Computed properties of TiCoIrPt (P4222)

This crystal was derived from TiCoNiAl (F-43m) by rearranging the Al and Ti atoms into a pattern of space group P4222, then replacing Ni by Ir, then replacing Al by Pt.

Our DFT code relaxed the cell in r2SCAN, with our DFT code's soft PAW datasets, plane waves to 500 eV, Gaussian smearing of 0.1 eV. A copy was also relaxed with PBEsol (our DFT code).

Computing times, on virtual CPUs of a shared AMD EPYC server
Method | k-points | One run
r2SCAN (our DFT code) | 5×5×5 | 2 min on 2 CPUs
r2SCAN (GPAW) | 5×5×5 | not given
PBEsol (our DFT code) | 5×5×5 | 2.4 min on 1 CPU
r2SCAN+rVV10 (our DFT code) | 5×5×5 | 2 min on 4 CPUs
PBEsol+DMFT (w2dynamics) | 6×6×6 | not given
One run is the wall time to compute the 16-atom cell from scratch, at fixed geometry with those k-points, plus any analysis of its bands, orbitals and charges, which differs between methods. DMFT's k-points and times are for primitive cells, which can have fewer atoms, and one run covers its bands and all the iterations of its loop.

A machine-learned potential finds that this structure, once disturbed, distorts and gains at least 126 meV per atom. r2SCAN tends to overstate a metal's moments. The density of states is a broadened average over interpolated bands, and can be 20% or more from the value at the Fermi level itself. Bulk TiCoIrPt was computed with parallel spins. At its relaxed geometry under PBEsol, the lower of two antiparallel starts ends about 40 meV per magnetic atom higher, and no other order was tried. That test may not hold for r2SCAN, which finds much larger moments.

data_TiCoIrPt
_symmetry_space_group_name_H-M 'P4222'
_symmetry_Int_Tables_number 93
_cell_length_a 6.343
_cell_length_b 6.343
_cell_length_c 5.713
_cell_angle_alpha 90
_cell_angle_beta 90
_cell_angle_gamma 90
loop_
_atom_site_label
_atom_site_fract_x
_atom_site_fract_y
_atom_site_fract_z
Pt1 0 0.5 0
Pt2 0.5 0.5 0
Ti1 0 0 0
Ti2 0.5 0 0
Co1 0.2528 0.7472 0.25
Ir1 0.2284 0.2284 0.25

At 0 K, the machine-learned potential PET-OMat-S finds it unstable, with imaginary vibration at the zone centre (down to 105i cm⁻¹).

Property | r2SCAN | PBEsol
Formation energy (eV/atom) | −0.408 | −0.312
Spin moment per atom (μB) | 0.47 | 0.38
Volume per atom (Å³) | 14.37 | 13.93
Density of states within 0.4 eV of E_F (states/eV per atom) | 0.66 | 1.03

It has no band gap in r2SCAN. The hybrid HSE12s in our DFT code has no result, as its electronic state failed the program's own checks. The hybrid HSE06 in our DFT code has no result, as its electronic state failed the program's own checks. Dynamical mean-field theory (PBEsol+DMFT in w2dynamics; U = 7.3 eV and J = 0.88 eV on Co d; U = 3.7 eV and J = 0.57 eV on Ti d) describes the paramagnet at 600 K. Such results depend on U and J. The paramagnet is a metal whose quasiparticles are damped, so its mass enhancement is rough. It has a mass enhancement of 2.8 and unscreened d moments of up to 1.2 μB.